Computed properties of BaSrCaWO6 (I-4)

BaSrCaWO6 was modelled from Ba2CaWO6 (I4/m) by replacing 50% of the Ba by Sr in an ordered pattern.

The geometry is from r2SCAN (VASP, 520 eV cutoff) under symmetry constraints. Single-point runs followed with the hybrid HSE06@PBE (GPAW). Values from PBEsol (VASP) and the machine-learned potential MACE-MPA-0 follow a separate relaxation.

Computing times, on virtual CPUs of a shared Intel Xeon server
Method | k-points | One run
r2SCAN (VASP) | 6×6×6 | not given
r2SCAN (GPAW) | 6×6×6 | 20 min on 8 CPUs
PBEsol (VASP) | 6×6×6 | not given
TASK (GPAW) | 6×6×6 | 9 min on 4 CPUs
HSE06@PBE (GPAW) | 3×3×3 | 2.4 min on 4 CPUs
MACE-MPA-0 | n/a | under 1 s on 1 CPU
One run is the wall time to compute the 10-atom cell from scratch, at fixed geometry with those k-points, plus any analysis of its bands, orbitals and charges, which differs between methods.

Spin-orbit coupling is left out of the properties listed below, though the crystal holds W.

The crystal is tetragonal (I-4). Its primitive cell in extended XYZ format, in Å:
10
Lattice="-2.9228 2.9228 4.2256 2.9228 -2.9228 4.2256 2.9228 2.9228 -4.2256" pbc="T T T"
O 0 0 2.287
O 0 0 6.164
O 1.899 1.29 0.092
O 1.023 1.633 4.318
O 1.633 -1.023 4.133
O 1.29 3.946 -0.092
Ca 0 0 0
Sr 2.923 0 2.113
Ba 0 2.923 2.113
W 0 0 4.226

Sr has 8 O at 2.61 to 2.93 Å.

At 0 K, PBEsol finds it unstable, with imaginary vibration at the zone centre (down to 60i cm⁻¹).

Property | Method and value
Band gap (eV) | r2SCAN gives 3.46, HSE06@PBE gives 4.86, PBEsol gives 3.04
Formation energy (eV/atom) | r2SCAN gives −3.077, PBEsol gives −2.906
Volume per atom (Å³) | r2SCAN gives 14.44, PBEsol gives 14.16, MACE-MPA-0 gives 14.94
Harmonic-mean electron mass (m_e) | r2SCAN gives 1.010, PBEsol gives 0.939
Long-wavelength refractive index | PBEsol gives 2.12

In r2SCAN the gap is direct; the valence edge is mainly O p; the conduction edge is mainly W d.